Relaxed structures: BaAg2Al

The outermost plane of Ag on both faces of a (11-20) film of BaAg2Al was replaced by Li, Cu or Au. The film has 20 atoms in its cell. They relaxed, at the in-plane lattice that an earlier step gave it.

A (11-20) film of BaAg2Al, about 11 Å thick (on the ordered crystal's own axes), relaxed in PBEsol:
20
Lattice="7.793 -0.0021 0 -2.4434 5.8243 0 0 0 22.1285" pbc="T T F"
Ba 2.675 2.911 6.414
Ag 5.132 0.696 6.568
Al -1.222 2.912 6.623
Ag 0.218 5.126 6.568
Ba 0 0 8.726
Al 3.897 -0.001 8.787
Ag 5.247 2.342 8.846
Ag 0.103 3.481 8.846
Ag 5.168 0.616 11.064
Al -1.222 2.912 11.064
Ba 2.675 2.911 11.064
Ag 0.182 5.207 11.064
Al 3.897 -0.001 13.342
Ag 5.247 2.342 13.283
Ag 0.103 3.481 13.283
Ba 0 0 13.403
Al -1.222 2.912 15.506
Ag 5.132 0.696 15.56
Ag 0.218 5.126 15.56
Ba 2.675 2.911 15.715

A (11-20) film of BaAg2Al, about 11 Å thick (on the ordered crystal's own axes), relaxed in r2SCAN:
20
Lattice="7.793 -0.0021 0 -2.4434 5.8243 0 0 0 22.1285" pbc="T T F"
Ba 2.675 2.911 6.206
Ag 5.134 0.699 6.492
Al -1.222 2.912 6.535
Ag 0.216 5.123 6.492
Ba 0 0 8.651
Al 3.897 -0.001 8.742
Ag 5.252 2.335 8.8
Ag 0.097 3.487 8.8
Ag 5.162 0.628 11.064
Al -1.222 2.912 11.064
Ba 2.675 2.911 11.064
Ag 0.188 5.194 11.064
Ag 5.252 2.335 13.328
Ag 0.097 3.487 13.328
Al 3.897 -0.001 13.386
Ba 0 0 13.478
Ag 5.134 0.699 15.637
Al -1.222 2.912 15.594
Ag 0.216 5.123 15.637
Ba 2.675 2.911 15.922

A (11-20) film of BaAg2Al, about 11 Å thick (on the ordered crystal's own axes), with Li for the outermost Ag, relaxed in PBEsol:
20
Lattice="7.793 -0.0021 0 -2.4434 5.8243 0 0 0 22.3014" pbc="T T F"
Li 5.308 0.61 6.487
Li 0.042 5.212 6.487
Al -1.222 2.912 6.731
Ba 2.675 2.911 6.814
Al 3.897 -0.001 8.798
Ag 5.286 2.232 8.851
Ag 0.063 3.59 8.851
Ba 0 0 8.998
Ag 5.132 0.631 11.151
Al -1.222 2.912 11.151
Ba 2.675 2.911 11.151
Ag 0.218 5.191 11.151
Ba 0 0 13.303
Al 3.897 -0.001 13.503
Ag 5.286 2.232 13.45
Ag 0.063 3.59 13.45
Ba 2.675 2.911 15.487
Al -1.222 2.912 15.57
Li 5.308 0.61 15.814
Li 0.042 5.212 15.814

A (11-20) film of BaAg2Al, about 11 Å thick (on the ordered crystal's own axes), with Li for the outermost Ag, relaxed in r2SCAN:
20
Lattice="7.793 -0.0021 0 -2.4434 5.8243 0 0 0 22.3014" pbc="T T F"
Li 5.301 0.629 6.427
Li 0.048 5.193 6.427
Ba 2.675 2.911 6.645
Al -1.222 2.912 6.672
Al 3.897 -0.001 8.742
Ag 5.282 2.233 8.813
Ag 0.068 3.589 8.813
Ba 0 0 8.937
Ag 5.128 0.641 11.151
Al -1.222 2.912 11.151
Ba 2.675 2.911 11.151
Ag 0.222 5.181 11.151
Ba 0 0 13.364
Ag 5.282 2.233 13.489
Ag 0.068 3.589 13.489
Al 3.897 -0.001 13.559
Al -1.222 2.912 15.629
Ba 2.675 2.911 15.656
Li 5.301 0.629 15.874
Li 0.048 5.193 15.874

A (11-20) film of BaAg2Al, about 11 Å thick (on the ordered crystal's own axes), with Cu for the outermost Ag, relaxed in PBEsol:
20
Lattice="7.793 -0.0021 0 -2.4434 5.8243 0 0 0 22.3014" pbc="T T F"
Ba 2.675 2.911 6.525
Al -1.222 2.912 6.724
Cu 4.969 0.765 6.853
Cu 0.381 5.057 6.853
Ba 0 0 8.755
Al 3.897 -0.001 8.894
Ag 5.253 2.334 8.93
Ag 0.097 3.488 8.93
Ag 5.182 0.606 11.151
Al -1.222 2.912 11.151
Ba 2.675 2.911 11.151
Ag 0.168 5.216 11.151
Al 3.897 -0.001 13.408
Ag 5.253 2.334 13.371
Ag 0.097 3.488 13.371
Ba 0 0 13.546
Cu 4.969 0.765 15.449
Cu 0.381 5.057 15.449
Al -1.222 2.912 15.577
Ba 2.675 2.911 15.776

A (11-20) film of BaAg2Al, about 11 Å thick (on the ordered crystal's own axes), with Cu for the outermost Ag, relaxed in r2SCAN:
20
Lattice="7.793 -0.0021 0 -2.4434 5.8243 0 0 0 22.3014" pbc="T T F"
Ba 2.675 2.911 6.323
Al -1.222 2.912 6.645
Cu 4.967 0.78 6.793
Cu 0.383 5.042 6.793
Ba 0 0 8.673
Al 3.897 -0.001 8.84
Ag 5.258 2.33 8.893
Ag 0.092 3.492 8.893
Ag 5.171 0.618 11.151
Al -1.222 2.912 11.151
Ba 2.675 2.911 11.151
Ag 0.178 5.204 11.151
Ag 5.258 2.33 13.408
Ag 0.092 3.492 13.408
Al 3.897 -0.001 13.462
Ba 0 0 13.628
Cu 4.967 0.78 15.508
Cu 0.383 5.042 15.508
Al -1.222 2.912 15.656
Ba 2.675 2.911 15.978

A (11-20) film of BaAg2Al, about 11 Å thick (on the ordered crystal's own axes), with Au for the outermost Ag, relaxed in PBEsol:
20
Lattice="7.793 -0.0021 0 -2.4434 5.8243 0 0 0 22.3014" pbc="T T F"
Ba 2.675 2.911 6.398
Au 5.128 0.751 6.701
Al -1.222 2.912 6.707
Au 0.222 5.071 6.701
Ba 0 0 8.681
Al 3.897 -0.001 8.848
Ag 5.234 2.388 8.973
Ag 0.116 3.434 8.973
Ag 5.16 0.615 11.151
Al -1.222 2.912 11.151
Ba 2.675 2.911 11.151
Ag 0.189 5.208 11.151
Ag 5.234 2.388 13.328
Ag 0.116 3.434 13.328
Al 3.897 -0.001 13.453
Ba 0 0 13.62
Au 5.128 0.751 15.6
Al -1.222 2.912 15.594
Au 0.222 5.071 15.6
Ba 2.675 2.911 15.903

A (11-20) film of BaAg2Al, about 11 Å thick (on the ordered crystal's own axes), with Au for the outermost Ag, relaxed in r2SCAN:
20
Lattice="7.793 -0.0021 0 -2.4434 5.8243 0 0 0 22.3014" pbc="T T F"
Ba 2.675 2.911 6.212
Au 5.141 0.756 6.631
Al -1.222 2.912 6.625
Au 0.209 5.066 6.631
Ba 0 0 8.615
Al 3.897 -0.001 8.787
Ag 5.238 2.382 8.937
Ag 0.112 3.44 8.937
Ag 5.155 0.621 11.151
Al -1.222 2.912 11.151
Ba 2.675 2.911 11.151
Ag 0.195 5.201 11.151
Ag 5.238 2.382 13.365
Ag 0.112 3.44 13.365
Al 3.897 -0.001 13.514
Ba 0 0 13.687
Au 5.141 0.756 15.67
Al -1.222 2.912 15.676
Au 0.209 5.066 15.67
Ba 2.675 2.911 16.09
